Relaxed structures: InGaSe3

Films of InGaSe3 with (11-20) faces were cut to different thicknesses. Each has the bulk's composition, and bare surfaces. The in-plane lattice was held at the bulk's, and all atoms relaxed.

The (11-20) surface of InGaSe3 (R3c), 3.4 Å film, relaxed in PBE:
10
Lattice="9.9557 0 0 -0.651 7.237 0 0 0 15.7754" pbc="T T F"
Se 4.856 6.681 5.827
Se 8.775 0.539 6.819
In 5.953 1.481 7.494
Ga 3.317 5.872 7.455
Se 2.85 3.519 7.609
Se 7.827 3.519 8.167
In 0.975 1.481 8.282
Ga 8.295 5.872 8.32
Se 3.797 0.539 8.957
Se -0.122 6.681 9.949

The (11-20) surface of InGaSe3 (R3c), 6.8 Å film, relaxed in PBE:
20
Lattice="9.9557 0 0 -0.651 7.237 0 0 0 19.1782" pbc="T T F"
Se 2.292 3.537 6.545
Se 8.62 1.249 6.707
Se 5.555 5.978 6.811
Ga 3.766 4.753 7.946
In 6.261 1.268 8.132
In 0.905 1.962 8.168
Ga 7.828 6.409 8.153
Se 0.31 6.345 8.466
Se 3.789 0.917 8.881
Se 7.199 3.768 8.942
Se 7.525 0.149 10.236
Se 3.463 4.535 10.298
Se 0.635 2.727 10.712
Ga 8.153 2.79 11.025
In 5.936 4.887 11.046
In 0.579 5.58 11.01
Ga 4.091 1.135 11.233
Se 5.88 2.359 12.368
Se 8.294 4.867 12.472
Se 1.966 7.155 12.633

The (11-20) surface of InGaSe3 (R3c), 10.2 Å film, relaxed in PBE:
30
Lattice="9.9557 0 0 -0.651 7.237 0 0 0 22.5811" pbc="T T F"
Se 1.745 3.487 6.28
Se 4.5 6.115 6.323
Se 8.69 0.5 6.597
Ga 2.857 5.082 7.678
In 6.278 0.656 7.876
In 0.791 1.764 7.889
Ga 8.376 6.048 8.395
Se 3.932 1.224 8.801
Se 0.781 6.419 8.818
Se 7.316 3.988 8.896
Se 7.809 0.319 10.112
Se 3.666 4.8 10.098
Se 0.86 2.671 10.425
Ga 3.735 2.364 10.867
In 6.286 5.222 11.114
In 1.308 5.222 11.467
Ga 8.713 2.364 11.714
Se 5.837 2.671 12.156
Se 2.831 0.319 12.469
Se 8.644 4.8 12.484
Se 2.338 3.988 13.685
Se 8.91 1.224 13.78
Se 5.759 6.419 13.763
Ga 3.398 6.048 14.186
In 1.3 0.656 14.705
In 5.768 1.764 14.692
Ga 7.835 5.082 14.903
Se 3.713 0.5 15.984
Se 6.723 3.487 16.301
Se -0.477 6.115 16.258

The (11-20) surface of InGaSe3 (R3c), 13.6 Å film, relaxed in PBE:
40
Lattice="9.9557 0 0 -0.651 7.237 0 0 0 25.9839" pbc="T T F"
Se 4.764 5.107 6.111
Se 1.443 3.341 6.168
Se 8.452 0.209 6.307
Ga 3.333 3.856 7.51
In 5.458 7.108 7.512
In 0.064 1.904 7.744
Ga 8.424 5.909 8.133
Se 4.206 1.521 8.154
Se 0.783 6.529 8.274
Se 7.707 3.646 8.358
Se 6.747 7.048 9.848
Se 3.061 4.216 10.034
Se 0.358 2.102 10.364
Ga 4.424 2.183 10.457
Ga 8.417 3.602 10.707
In 0.674 6.869 10.854
In 5.008 5.635 11.23
Se 3.702 0.351 11.944
Se 6.21 3.173 11.904
Se 9.163 5.297 12.24
Se 9.488 1.678 13.744
Se 3.377 3.97 14.04
Se 5.884 6.791 14.08
In 5.333 2.016 14.754
In 0.999 3.251 15.13
Ga 8.091 7.221 15.277
Ga 4.098 5.801 15.527
Se 0.032 5.721 15.62
Se 3.387 0.598 15.95
Se 7.072 3.429 16.136
Se 8.033 0.028 17.626
Se 1.109 2.91 17.71
Se 3.88 5.14 17.83
Ga 8.75 2.291 17.851
In -0.262 5.523 18.24
Ga 3.659 0.237 18.474
In 5.784 3.49 18.472
Se 8.126 3.828 19.676
Se 1.117 6.959 19.816
Se 5.09 1.489 19.873
